Relaxed structures: Co3Si

In Co3Si, one Si atom in 8 was replaced by Zn, Ga or Ge. All runs used one cell of 32 atoms, in which the atoms and the lattice relaxed.

Zn substituting for Si in Co3Si (I4/mcm), 1 in 8, spin-polarized, relaxed in PBEsol:
{"group": "I-4m2", "cell": {"a": 6.788, "c": 14.495}, "sites": [["Co", "8g", 0.2489, 0.2489, 0], ["Co", "8h", 0.2466, 0.2534, 0.25], ["Co", "8i", 0, 0.2073, 0.3752], ["Co", "8i", 0, 0.2074, 0.8742], ["Co", "8i", 0, 0.2859, 0.6208], ["Co", "8i", 0, 0.2943, 0.1244], ["Si", "2a", 0, 0, 0], ["Si", "2b", 0, 0, 0.5], ["Si", "2c", 0, 0.5, 0.25], ["Si", "4e", 0, 0, 0.25], ["Si", "4f", 0, 0.5, 0.5002], ["Zn", "2d", 0, 0.5, 0.75]]}

Ga substituting for Si in Co3Si (I4/mcm), 1 in 8, spin-polarized, relaxed in PBEsol:
{"group": "I-4m2", "cell": {"a": 6.778, "c": 14.502}, "sites": [["Co", "8g", 0.2489, 0.2489, 0], ["Co", "8h", 0.246, 0.254, 0.25], ["Co", "8i", 0, 0.204, 0.8746], ["Co", "8i", 0, 0.2054, 0.3754], ["Co", "8i", 0, 0.2897, 0.6212], ["Co", "8i", 0, 0.2959, 0.1245], ["Ga", "2d", 0, 0.5, 0.75], ["Si", "2a", 0, 0, 0], ["Si", "2b", 0, 0, 0.5], ["Si", "2c", 0, 0.5, 0.25], ["Si", "4e", 0, 0, 0.2505], ["Si", "4f", 0, 0.5, 0.0001]]}

Ga substituting for Si in Co3Si (I4/mcm), 1 in 8, spin-polarized, relaxed in r2SCAN (doubtful):
{"group": "I-4m2", "cell": {"a": 6.842, "c": 14.627}, "sites": [["Co", "8g", 0.2478, 0.2478, 0], ["Co", "8h", 0.2441, 0.2559, 0.25], ["Co", "8i", 0, 0.2213, 0.8734], ["Co", "8i", 0, 0.2236, 0.3764], ["Co", "8i", 0, 0.2727, 0.6223], ["Co", "8i", 0, 0.2776, 0.1243], ["Ga", "2d", 0, 0.5, 0.75], ["Si", "2a", 0, 0, 0], ["Si", "2b", 0, 0, 0.5], ["Si", "2c", 0, 0.5, 0.25], ["Si", "4e", 0, 0, 0.2516], ["Si", "4f", 0, 0.5, 0.5011]]}

Ge substituting for Si in Co3Si (I4/mcm), 1 in 8, spin-polarized, relaxed in PBEsol:
{"group": "I-4m2", "cell": {"a": 6.762, "c": 14.511}, "sites": [["Co", "8g", 0.2496, 0.2496, 0], ["Co", "8h", 0.2469, 0.2531, 0.25], ["Co", "8i", 0, 0.2013, 0.8753], ["Co", "8i", 0, 0.2033, 0.3753], ["Co", "8i", 0, 0.2941, 0.6226], ["Co", "8i", 0, 0.2975, 0.1247], ["Ge", "2d", 0, 0.5, 0.75], ["Si", "2a", 0, 0, 0], ["Si", "2b", 0, 0, 0.5], ["Si", "2c", 0, 0.5, 0.25], ["Si", "4e", 0, 0, 0.2503], ["Si", "4f", 0, 0.5, 0.0003]]}
